Relaxed structures: LaAuAl3

Films of LaAuAl3 with (100) faces were cut to different thicknesses. Each has the bulk's composition, and bare surfaces. Indices refer to the conventional cell of the ordered crystal (I4mm). The in-plane lattice was held at the bulk's, and all atoms relaxed.

LaAuAl3 (I4mm), relaxed in PBEsol (GPAW):
{"group": "I4mm", "cell": {"a": 4.344, "c": 10.877}, "sites": [["Al", "2a", 0, 0, 0.6017], ["Al", "4b", 0, 0.5, 0.2499], ["Au", "2a", 0, 0, 0.3728], ["La", "2a", 0, 0, 0.0098]]}

The (100) surface of LaAuAl3 (I4mm), 4.4 Å film, relaxed in PBEsol (GPAW):
10
Lattice="10.8773 0 0 0 4.3439 0 0 0 15.175" pbc="T T F"
Al 2.785 0 6.414
Al 1.206 2.172 6.409
Al 8.079 0 6.539
Au 9.499 2.172 6.534
La 5.45 2.172 6.75
La 0.011 0 8.425
Au 4.06 0 8.641
Al 2.64 2.172 8.636
Al 6.645 0 8.766
Al 8.224 2.172 8.761

The (100) surface of LaAuAl3 (I4mm), 6.5 Å film, relaxed in PBEsol (GPAW):
15
Lattice="10.8773 0 0 0 4.3439 0 0 0 17.3501" pbc="T T F"
Al 2.814 0 6.379
Al 1.274 2.172 6.39
La 5.36 2.172 6.542
Al 8.17 0 6.653
Au 9.59 2.172 6.689
La 0.183 0 8.675
Au 3.977 0 8.675
Al 6.436 0 8.675
Al 2.655 2.172 8.675
Al 7.951 2.172 8.675
Al 8.17 0 10.697
Au 9.59 2.172 10.661
La 5.36 2.172 10.808
Al 2.814 0 10.971
Al 1.274 2.172 10.96

The (100) surface of LaAuAl3 (I4mm), 8.7 Å film, relaxed in PBEsol (GPAW):
20
Lattice="10.8773 0 0 0 4.3439 0 0 0 19.5251" pbc="T T F"
Al 1.264 2.172 6.366
Al 2.825 0 6.473
Al 8.1 0 6.502
La 5.447 2.172 6.583
Au 9.546 2.172 6.558
La 0.092 0 8.575
Al 8.074 2.172 8.647
Au 4.045 0 8.749
Al 6.527 0 8.692
Al 2.678 2.172 8.667
Al 1.089 2.172 10.833
Au 9.483 2.172 10.776
Al 2.635 0 10.878
Al 8.117 0 10.858
La 5.531 2.172 10.95
La 0.009 0 12.942
Au 4.107 0 12.967
Al 2.661 2.172 13.023
Al 8.264 2.172 13.052
Al 6.703 0 13.159
